Orthorhombic PbGe3Si6 from first principles

PbGe3Si6 was derived from SnGe3Si6 (Imm2; itself made from Si by substitution) by replacing Sn by Pb.

How was it computed?
The geometry is from r2SCAN (our DFT code, 500 eV cutoff) under symmetry constraints. Values from the hybrid HSE06 (our DFT code) and PBEsol (our DFT code) follow a separate relaxation.

Computing times, on virtual CPUs of a shared AMD EPYC server
Method | k-points | One run
r2SCAN (our DFT code) | 8×8×8 | 2.7 min on 1 CPU
PBEsol (our DFT code) | 8×8×8 | 1.8 min on 1 CPU
r2SCAN+rVV10 (VASP) | 8×8×8 | not given
TASK (VASP) | 8×8×8 | not given
HSEsol (VASP) | 4×4×4 | not given
HSE06 (our DFT code) | 8×8×8 | 94 s on 16 CPUs
One run is the wall time to compute the 10-atom cell from scratch, at fixed geometry with those k-points, plus any analysis of its bands, orbitals and charges, which differs between methods.

Spin-orbit coupling is left out of the properties listed below, though the crystal holds Pb. The density of states is a broadened average over interpolated bands, and can be 20% or more from the value at the Fermi level itself.

What does the calculation predict?
Property | r2SCAN | HSE06 | PBEsol
Band gap (eV) | 0.03 | 0.34 | 0.00
Formation energy (eV/atom) | 0.112 | 0.122 | 0.119
Volume per atom (Å³) | 22.53 | 22.50 | 22.40
Bulk modulus (GPa) | n/a | n/a | 75
Density of states at E_F (states/eV per atom) | n/a | n/a | 0.11
Shear modulus (GPa) | n/a | n/a | 41

The r2SCAN gap is so narrow that the bands may be crossed or inverted. The tight-binding model GFN1-xTB has no result, as it failed a test of convergence.

What is known of its stability?
At 0 K, r2SCAN finds no imaginary vibration at the zone centre. In r2SCAN it is unstable against its elements.

Where are the atoms?
data_PbGe3Si6
_symmetry_space_group_name_H-M 'Imm2'
_symmetry_Int_Tables_number 44
_cell_length_a 3.977
_cell_length_b 3.979
_cell_length_c 28.478
_cell_angle_alpha 90
_cell_angle_beta 90
_cell_angle_gamma 90
loop_
_atom_site_label
_atom_site_fract_x
_atom_site_fract_y
_atom_site_fract_z
Si1 0.5 0 0.2556
Si2 0 0 0.709
Si3 0 0.5 0.3485
Si4 0 0 0.3022
Si5 0.5 0 0.4452
Si6 0 0 0.4916
Ge1 0 0.5 0.1616
Ge2 0 0 0.8969
Ge3 0.5 0 0.039
Pb1 0 0 0.1003